Sc3Co4Hg (R-3m)

This crystal was built from Sc3Rh4Zn (R-3m) by replacing Rh by Co, then replacing Zn by Hg.

Structure relaxed by r2SCAN in the program VASP. Relaxed separately: PBEsol (VASP) and the machine-learned potential SevenNet-0.

Computing times, on virtual CPUs of a shared AMD EPYC server
Method | k-points | One run
r2SCAN (VASP) | 10×10×10 | not given
r2SCAN (GPAW) | 10×10×10 | 33 min on 8 CPUs
PBEsol (VASP) | 10×10×10 | not given
MS1 (VASP) | 10×10×10 | not given
TPSS (VASP) | 10×10×10 | not given
SevenNet-0 | n/a | under 1 s on 1 CPU
One run is the wall time to compute the 8-atom cell from scratch, at fixed geometry with those k-points, plus any analysis of its bands, orbitals and charges, which differs between methods.

The properties listed below are for a state with no moment on Co. The density of states is a broadened average over interpolated bands, and can be 20% or more from the value at the Fermi level itself.

{"space_group": "R-3m (No. 166, hexagonal axes)", "abc_angstrom": [4.376, 4.376, 21.394], "angles": [90, 90, 120], "sites": [["Sc", "3a", 0, 0, 0], ["Sc", "6c", 0, 0, 0.2451], ["Hg", "3b", 0, 0, 0.5], ["Co", "6c", 0, 0, 0.1197], ["Co", "6c", 0, 0, 0.3735]]}

At 0 K, SevenNet-0 finds no imaginary vibration in a supercell of 32 atoms.

Formation energy (eV/atom): r2SCAN gives −0.075, PBEsol gives −0.216, SevenNet-0 gives −0.233
Volume per atom (Å³): r2SCAN gives 14.78, PBEsol gives 14.39, SevenNet-0 gives 15.36
Bulk modulus (GPa): SevenNet-0 gives 123
Density of states at E_F (states/eV per atom): r2SCAN gives 0.53, PBEsol gives 0.58

It has no band gap in r2SCAN, and the states at the Fermi level are mainly Co d.